Ta2WMo2 (I4mm)

The starting structure is that of Mo (Im-3m), with 1/5 of the Mo replaced by W and 2/5 of the Mo replaced by Ta in one ordered arrangement.

Method
Structure relaxed by PBEsol in the program VASP. Relaxed separately: the machine-learned potential PET-OMAD-S.

Computing times, on virtual CPUs of a shared server
Method | k-points | One run
PBEsol (VASP) | 11×11×11 | 4.8 min on 1 CPU
PET-OMAD-S | n/a | under 1 s on 1 CPU
One run is the wall time to compute the 5-atom cell from scratch, at fixed geometry with those k-points, plus any analysis of its bands, orbitals and charges, which differs between methods.

The density of states is a broadened average over interpolated bands, and can be 20% or more from the value at the Fermi level itself.

Structure
Tetragonal, I4mm (No. 107), with a = 3.183 Å, c = 15.993 Å
Mo 2a (0, 0, 0.0026), 2a (0, 0, 0.8000)
Ta 2a (0, 0, 0.3995), 2a (0, 0, 0.2011)
W 2a (0, 0, 0.5967)

Properties
Formation energy (eV/atom): PBEsol gives −0.172, PET-OMAD-S gives −0.156
Bulk modulus (GPa): PBEsol gives 263, PET-OMAD-S gives 232
Density of states within 0.4 eV of E_F (states/eV per atom): PBEsol gives 0.51
Shear modulus (GPa): PBEsol gives 109, PET-OMAD-S gives 82

Stability
At 0 K, PBEsol finds no imaginary vibration at the zone centre.